Relaxed structures: LiNbO3

In LiNbO3, one Nb atom in 8 was replaced by V, Cd or In. All runs used one cell of 40 atoms, in which the atoms and the lattice relaxed.

V substituting for Nb in LiNbO3 (R3c), 1 in 8, relaxed in HSE06:
{"group": "R3", "cell": {"a": 10.226, "c": 13.8}, "sites": [["Li", "3a", 0, 0, 0.505], ["Li", "3a", 0, 0, 0.9935], ["Li", "9b", 0.0042, 0.5025, 0.4998], ["Li", "9b", 0.1664, 0.3361, 0.3339], ["Nb", "3a", 0, 0, 0.2821], ["Nb", "9b", 0.1667, 0.8317, 0.117], ["Nb", "9b", 0.1675, 0.3404, 0.6141], ["O", "9b", 0.0201, 0.8615, 0.7211], ["O", "9b", 0.0223, 0.1711, 0.219], ["O", "9b", 0.024, 0.6715, 0.2205], ["O", "9b", 0.0245, 0.3534, 0.7187], ["O", "9b", 0.1459, 0.6744, 0.7198], ["O", "9b", 0.1477, 0.4755, 0.2197], ["O", "9b", 0.1599, 0.0192, 0.8834], ["O", "9b", 0.1615, 0.1442, 0.3863], ["V", "3a", 0, 0, 0.7735]]}

V substituting for Nb in LiNbO3 (R3c), 1 in 8, relaxed in PBEsol:
{"group": "R3", "cell": {"a": 10.227, "c": 13.773}, "sites": [["Li", "3a", 0, 0, 0.5046], ["Li", "3a", 0, 0, 0.9939], ["Li", "9b", 0.0048, 0.5028, 0.4999], ["Li", "9b", 0.167, 0.3362, 0.3347], ["Nb", "3a", 0, 0, 0.283], ["Nb", "9b", 0.1668, 0.8319, 0.118], ["Nb", "9b", 0.1676, 0.3403, 0.615], ["O", "9b", 0.0207, 0.8603, 0.7203], ["O", "9b", 0.0212, 0.1716, 0.2187], ["O", "9b", 0.0236, 0.6726, 0.2206], ["O", "9b", 0.0238, 0.3522, 0.7183], ["O", "9b", 0.1473, 0.6747, 0.7196], ["O", "9b", 0.149, 0.4765, 0.2194], ["O", "9b", 0.1591, 0.0191, 0.8823], ["O", "9b", 0.1609, 0.1449, 0.3861], ["V", "3a", 0, 0, 0.7744]]}

V substituting for Nb in LiNbO3 (R3c), 1 in 8, relaxed in r2SCAN:
{"group": "R3", "cell": {"a": 10.234, "c": 13.835}, "sites": [["Li", "3a", 0, 0, 0.5041], ["Li", "3a", 0, 0, 0.9936], ["Li", "9b", 0.0046, 0.5027, 0.4994], ["Li", "9b", 0.1669, 0.3363, 0.3339], ["Nb", "3a", 0, 0, 0.2821], ["Nb", "9b", 0.1667, 0.8318, 0.1171], ["Nb", "9b", 0.1674, 0.3401, 0.6143], ["O", "9b", 0.0193, 0.8596, 0.7211], ["O", "9b", 0.0205, 0.1714, 0.219], ["O", "9b", 0.0226, 0.6722, 0.2208], ["O", "9b", 0.0229, 0.3515, 0.7187], ["O", "9b", 0.148, 0.6746, 0.7198], ["O", "9b", 0.1496, 0.4771, 0.2197], ["O", "9b", 0.1593, 0.0178, 0.8832], ["O", "9b", 0.1611, 0.1458, 0.3864], ["V", "3a", 0, 0, 0.7742]]}

Cd substituting for Nb in LiNbO3 (R3c), 1 in 8, spin-polarized, relaxed in HSE06:
{"group": "R3", "cell": {"a": 10.323, "c": 14.106}, "sites": [["Cd", "3a", 0, 0, 0.7918], ["Li", "3a", 0, 0, 0.5041], ["Li", "3a", 0, 0, 0.9978], ["Li", "9b", 0.0112, 0.4935, 0.0002], ["Li", "9b", 0.1645, 0.3431, 0.8376], ["Nb", "3a", 0, 0, 0.2838], ["Nb", "9b", 0.0001, 0.5028, 0.7817], ["Nb", "9b", 0.1678, 0.3385, 0.6108], ["O", "9b", 0.0059, 0.8219, 0.708], ["O", "9b", 0.0105, 0.6557, 0.2062], ["O", "9b", 0.0264, 0.3544, 0.7253], ["O", "9b", 0.0346, 0.1743, 0.2208], ["O", "9b", 0.1445, 0.6719, 0.7174], ["O", "9b", 0.1524, 0.4768, 0.2242], ["O", "9b", 0.1615, 0.1377, 0.3845], ["O", "9b", 0.1653, 0.0019, 0.8957]]}

Cd substituting for Nb in LiNbO3 (R3c), 1 in 8, spin-polarized, relaxed in PBEsol (doubtful):
{"group": "R3", "cell": {"a": 10.297, "c": 13.895}, "sites": [["Cd", "3a", 0, 0, 0.7932], ["Li", "3a", 0, 0, 0.4979], ["Li", "3a", 0, 0, 0.997], ["Li", "9b", 0.0009, 0.5004, 0.0015], ["Li", "9b", 0.0032, 0.5025, 0.4991], ["Nb", "3a", 0, 0, 0.281], ["Nb", "9b", 0.0083, 0.504, 0.2843], ["Nb", "9b", 0.1654, 0.831, 0.1151], ["O", "9b", 0.0204, 0.6671, 0.2147], ["O", "9b", 0.0205, 0.3517, 0.7176], ["O", "9b", 0.0246, 0.8363, 0.7189], ["O", "9b", 0.0268, 0.1732, 0.2171], ["O", "9b", 0.1472, 0.6719, 0.7182], ["O", "9b", 0.1541, 0.4784, 0.2189], ["O", "9b", 0.1606, 0.1424, 0.3834], ["O", "9b", 0.1654, 0.0108, 0.893]]}

Cd substituting for Nb in LiNbO3 (R3c), 1 in 8, spin-polarized, relaxed in r2SCAN:
{"group": "R3", "cell": {"a": 10.323, "c": 14.09}, "sites": [["Cd", "3a", 0, 0, 0.7897], ["Li", "3a", 0, 0, 0.5031], ["Li", "3a", 0, 0, 0.9954], ["Li", "9b", 0.009, 0.4951, 0], ["Li", "9b", 0.1634, 0.3395, 0.8348], ["Nb", "3a", 0, 0, 0.2831], ["Nb", "9b", 0.1643, 0.8306, 0.1152], ["Nb", "9b", 0.1673, 0.3375, 0.6116], ["O", "9b", 0.0091, 0.6859, 0.5408], ["O", "9b", 0.01, 0.8212, 0.7119], ["O", "9b", 0.0233, 0.352, 0.7245], ["O", "9b", 0.0319, 0.1746, 0.2203], ["O", "9b", 0.147, 0.6724, 0.7175], ["O", "9b", 0.1553, 0.4785, 0.2246], ["O", "9b", 0.1607, 0.1402, 0.3847], ["O", "9b", 0.1646, 0.0024, 0.8952]]}

In substituting for Nb in LiNbO3 (R3c), 1 in 8, spin-polarized, relaxed in HSE06:
{"group": "R3", "cell": {"a": 10.277, "c": 14.069}, "sites": [["In", "3a", 0, 0, 0.7981], ["Li", "3a", 0, 0, 0.0058], ["Li", "3a", 0, 0, 0.5015], ["Li", "9b", 0.0019, 0.4978, 0.9983], ["Li", "9b", 0.1669, 0.3402, 0.8345], ["Nb", "3a", 0, 0, 0.2813], ["Nb", "9b", 0.0004, 0.4987, 0.2797], ["Nb", "9b", 0.1666, 0.8308, 0.1143], ["O", "9b", 0.004, 0.6881, 0.5464], ["O", "9b", 0.018, 0.8394, 0.7144], ["O", "9b", 0.0222, 0.3531, 0.721], ["O", "9b", 0.0298, 0.1726, 0.2181], ["O", "9b", 0.144, 0.6743, 0.7191], ["O", "9b", 0.1513, 0.4764, 0.2196], ["O", "9b", 0.161, 0.1419, 0.3838], ["O", "9b", 0.1649, 0.0074, 0.8933]]}

In substituting for Nb in LiNbO3 (R3c), 1 in 8, spin-polarized, relaxed in PBEsol:
{"group": "R3", "cell": {"a": 10.282, "c": 13.988}, "sites": [["In", "3a", 0, 0, 0.7936], ["Li", "3a", 0, 0, 0.4985], ["Li", "3a", 0, 0, 0.9988], ["Li", "9b", 0.0008, 0.5005, 0.0006], ["Li", "9b", 0.1655, 0.3345, 0.8328], ["Nb", "3a", 0, 0, 0.2814], ["Nb", "9b", 0.0032, 0.5011, 0.2818], ["Nb", "9b", 0.1672, 0.8313, 0.1154], ["O", "9b", 0.0016, 0.6864, 0.5466], ["O", "9b", 0.0201, 0.3511, 0.7198], ["O", "9b", 0.0238, 0.8364, 0.7177], ["O", "9b", 0.0281, 0.1733, 0.2174], ["O", "9b", 0.1461, 0.6729, 0.7184], ["O", "9b", 0.154, 0.478, 0.2195], ["O", "9b", 0.1601, 0.1422, 0.3835], ["O", "9b", 0.1641, 0.0091, 0.8938]]}

In substituting for Nb in LiNbO3 (R3c), 1 in 8, spin-polarized, relaxed in r2SCAN:
{"group": "R3", "cell": {"a": 10.286, "c": 14.077}, "sites": [["In", "3a", 0, 0, 0.7962], ["Li", "3a", 0, 0, 0.0026], ["Li", "3a", 0, 0, 0.4999], ["Li", "9b", 0.0017, 0.4987, 0.9988], ["Li", "9b", 0.1661, 0.338, 0.8333], ["Nb", "3a", 0, 0, 0.281], ["Nb", "9b", 0.001, 0.4994, 0.2802], ["Nb", "9b", 0.1669, 0.8308, 0.1146], ["O", "9b", 0.0028, 0.6858, 0.5467], ["O", "9b", 0.0194, 0.837, 0.716], ["O", "9b", 0.0201, 0.351, 0.7208], ["O", "9b", 0.0278, 0.1731, 0.218], ["O", "9b", 0.1462, 0.6744, 0.7192], ["O", "9b", 0.1538, 0.4783, 0.22], ["O", "9b", 0.1603, 0.1434, 0.384], ["O", "9b", 0.1642, 0.007, 0.8933]]}
